Sr3Pt4Zn4 (I-43m)

The starting structure is a calculated one from the Alexandria database (agm003380351).

The geometry is from r2SCAN (our DFT code, 500 eV cutoff) under symmetry constraints. Values from PBEsol (our DFT code), the machine-learned potential SevenNet-0 and MS0 (VASP) follow a separate relaxation.

Computing times, on virtual CPUs of a shared AMD EPYC server
Method | k-points | One run
r2SCAN (our DFT code) | 6×6×6 | 62 s on 1 CPU
r2SCAN (VASP) | 6×6×6 | not given
PBEsol (our DFT code) | 6×6×6 | 37 s on 1 CPU
r2SCAN+SOC (our DFT code) | 6×6×6 | 73 s on 2 CPUs
MS0 (VASP) | 6×6×6 | not given
HSE06 (our DFT code) | 6×6×6 | 68 s on 8 CPUs
SevenNet-0 | n/a | under 1 s on 1 CPU
One run is the wall time to compute the 11-atom cell from scratch, at fixed geometry with those k-points, plus any analysis of its bands, orbitals and charges, which differs between methods.

MS0 is the first meta-GGA “made simple”. The density of states is a broadened average over interpolated bands, and can be 20% or more from the value at the Fermi level itself. The k-mesh alone can make changes of about 3% in the density of states, so its trend here is hardly resolved.

Cubic, I-43m (No. 217), with a = 7.797 Å
Zn 8c (0.124, 0.124, 0.124)
Sr 6b (0, 0, 1/2)
Pt 8c (0.306, 0.306, 0.306)

Property | r2SCAN | PBEsol | SevenNet-0 | MS0
Formation energy (eV/atom) | −0.708 | −0.583 | −0.668 | −0.603
Bulk modulus (GPa) | n/a | 79 | 73 | n/a
Density of states within 0.4 eV of E_F (states/eV per atom) | 0.35 | 0.37 | n/a | 0.36
Shear modulus (GPa) | n/a | 22 | 15 | n/a

At 0 K, PBEsol finds no imaginary vibration at the zone centre.